Computed properties of Pb6C5Ge (P31m)

This crystal was built from Si6C5Ge (P31m; itself made from SiC by substitution) by replacing Si by Pb.

How was it computed?
The geometry is from r2SCAN (VASP, 520 eV cutoff) under symmetry constraints. Values from PBE (VASP) and the machine-learned potential MACE-MPA-0 follow a separate relaxation.

Computing times, on virtual CPUs of a shared server
Method | k-points | One run
r2SCAN (VASP) | 6×6×5 | not given
r2SCAN (GPAW) | 6×6×5 | 16 min on 8 CPUs
PBE (VASP) | 6×6×5 | not given
r2SCAN+D3(BJ) (GPAW) | 6×6×5 | 19 min on 8 CPUs
MACE-MPA-0 | n/a | under 1 s on 1 CPU
One run is the wall time to compute the 12-atom cell from scratch, at fixed geometry with those k-points, plus any analysis of its bands, orbitals and charges, which differs between methods.

The density of states is a broadened average over interpolated bands, and can be 20% or more from the value at the Fermi level itself. The formation energy's elemental references include diamond-cubic C.

What does the calculation predict?
Property | r2SCAN | PBE | MACE-MPA-0
Formation energy (eV/atom) | 1.244 | 1.300 | 1.261
Volume per atom (Å³) | 20.49 | 21.10 | 20.78
Bulk modulus (GPa) | n/a | n/a | 69
Density of states within 0.4 eV of E_F (states/eV per atom) | 0.06 | 0.09 | n/a

It has no band gap in r2SCAN.

What is known of its stability?
At 0 K, MACE-MPA-0 finds no imaginary vibration at the zone centre. In r2SCAN it is unstable against its elements.

Where are the atoms?
The crystal is trigonal (P31m). Its primitive cell in POSCAR format:
Pb6C5Ge
1.0
6.6931 0 0
-3.3465 5.7964 0
0 0 6.3377
C Pb Ge
5 6 1
Direct
0.6541 0 0.1247
0.6667 0.3333 0.6237
0 0.6541 0.1247
0.3459 0.3459 0.1247
0.3333 0.6667 0.6237
0.628 0 0.4904
0.6667 0.3333 0.9917
0 0.628 0.4904
0 0 0.0466
0.372 0.372 0.4904
0.3333 0.6667 0.9917
0 0 0.6274